LiHo12Mn6 (Im-3)

The starting structure is that of Y12Ni6Pb (Im-3), with Y replaced by Ho, Ni replaced by Mn, and Pb replaced by Li.

Method
VASP relaxed the atoms and the lattice in PBE, with PBE PAW potentials (Li_sv, Mn_pv, Ho_3), a 520 eV cutoff, Gaussian smearing of 0.1 eV and 4×4×4 k-points along the computed cell's own vectors. The spins are collinear and spin–orbit coupling is left out, so no moment has an orbital part. An atom's moment is the part within a sphere round it, so the atoms' moments needn't add up to the cell's. In a test, such moments on V to Ni lay typically 0.2 to 0.4 μB from measured ordered moments. In a test, a search of spin orders like the one below ended with antiparallel spins for three in four known antiferromagnets, and with parallel ones for seven in eight ferromagnets.

Computing times, on virtual CPUs of a shared Intel Xeon server
Method | k-points | Work | Runs | Total CPU time
PBE (VASP) | 4×4×4 | 1 cell of 19 atoms, relaxed | 4 | 4.1 h
A total includes any relaxation, mostly from another method's geometry, and further runs for band edges, spin states, other properties or references, whose cells and meshes can differ.

The 4f electrons of Ho are frozen in the core, as in Ho³⁺, so no computed moment includes theirs. By Hund's rules the free ion has 10 μB, from spin and orbit together, and a crystal's field can lower that. The PBE formation energy is against the pure elements, each relaxed by the same method, and has no fitted corrections. In a test on known compounds, such values lay typically 0.05 eV per atom from measured enthalpies, and over 0.18 in one case of ten.

Structure
The crystal is cubic, Im-3 (No. 204), with a = 9.699 Å. These and the sites are of the conventional cell, and the computed one has 19 atoms.

Element | Site | Position | Spin moment in PBE, without the 4f electrons of Ho (μB)
Li | 2a | 0, 0, 0 | −0.01
Mn | 12e | 0, 0.1076, 1/2 | 1.37
Ho | 24g | 0, 0.2965, 0.1995 | −0.04

Results
Net spin moment of the 19-atom cell, without the 4f electrons of Ho: PBE gives 7.69 μB
Formation energy: PBE gives 0.117 eV/atom
Volume: PBE gives 24.01 Å³ per atom

In PBE the state given has parallel spins, and no gap or one of under 0.1 eV. Its spins started with sizes of 4 μB on Mn. The crystal was first relaxed from a start with parallel spins, and two other patterns of signs were then tried at that geometry. The first state is the one given. The nearest other had antiparallel spins that don't cancel, with a net moment of 2.96 μB for this cell, and lay 10 meV per atom of Mn above it. An order that wasn't tried may lie lower. The relaxation kept the symmetry of the atoms and their starting spins. Any distortions of under 0.02 Å were then averaged out.

As the formation energy is positive, the crystal is unstable against its elements in this method.